Relaxed structures: InGaTe2

The crystal structure of InGaTe2 at 4 GPa was changed from I222 to P4/ncc or I4/mcm. The composition was held, and the atoms and the lattice relaxed at 4 GPa within each structure's symmetry.

InGaTe2 (I222), at 4 GPa, relaxed in LDA (VASP):
{"group": "I222", "cell": {"a": 6.677, "b": 7.73, "c": 7.766}, "sites": [["Ga", "2b", 0, 0.5, 0.5], ["Ga", "2c", 0, 0, 0.5], ["In", "2a", 0, 0, 0], ["In", "2d", 0, 0.5, 0], ["Te", "8k", 0.2329, 0.1963, 0.3079]]}

InGaTe2 (I222), at 4 GPa, relaxed in PBE (CP2K):
{"group": "I222", "cell": {"a": 6.858, "b": 8.001, "c": 8.044}, "sites": [["Ga", "2b", 0, 0.5, 0.5], ["Ga", "2c", 0, 0, 0.5], ["In", "2a", 0, 0, 0], ["In", "2d", 0, 0.5, 0], ["Te", "8k", 0.2327, 0.1919, 0.3118]]}

InGaTe2 (I4/mcm), at 4 GPa, started as P4/ncc, relaxed in r2SCAN (VASP):
{"group": "I4/mcm", "cell": {"a": 8.103, "c": 6.633}, "sites": [["Ga", "4b", 0, 0.5, 0.25], ["In", "4a", 0, 0, 0.25], ["Te", "8h", 0.1782, 0.3218, 0.5]]}

InGaTe2 (I4/mcm), at 4 GPa, started as P4/ncc, relaxed in LDA (VASP):
{"group": "I4/mcm", "cell": {"a": 7.835, "c": 6.527}, "sites": [["Ga", "4b", 0, 0.5, 0.25], ["In", "4a", 0, 0, 0.25], ["Te", "8h", 0.1853, 0.3147, 0.5]]}

InGaTe2 (I4/mcm), at 4 GPa, started as P4/ncc, relaxed in PBE (CP2K):
{"group": "I4/mcm", "cell": {"a": 8.117, "c": 6.691}, "sites": [["Ga", "4b", 0, 0.5, 0.25], ["In", "4a", 0, 0, 0.25], ["Te", "8h", 0.1814, 0.3186, 0.5]]}

InGaTe2 (I4/mcm), at 4 GPa, started as I4/mcm, relaxed in r2SCAN (VASP):
{"group": "I4/mcm", "cell": {"a": 8.123, "c": 6.629}, "sites": [["Ga", "4b", 0, 0.5, 0.25], ["In", "4a", 0, 0, 0.25], ["Te", "8h", 0.1776, 0.3224, 0.5]]}

InGaTe2 (I4/mcm), at 4 GPa, started as I4/mcm, relaxed in LDA (VASP):
{"group": "I4/mcm", "cell": {"a": 7.756, "c": 6.616}, "sites": [["Ga", "4b", 0, 0.5, 0.25], ["In", "4a", 0, 0, 0.25], ["Te", "8h", 0.187, 0.313, 0]]}

InGaTe2 (I4/mcm), at 4 GPa, started as I4/mcm, relaxed in PBE (CP2K):
{"group": "I4/mcm", "cell": {"a": 8.089, "c": 6.731}, "sites": [["Ga", "4b", 0, 0.5, 0.25], ["In", "4a", 0, 0, 0.25], ["Te", "8h", 0.1817, 0.3183, 0]]}
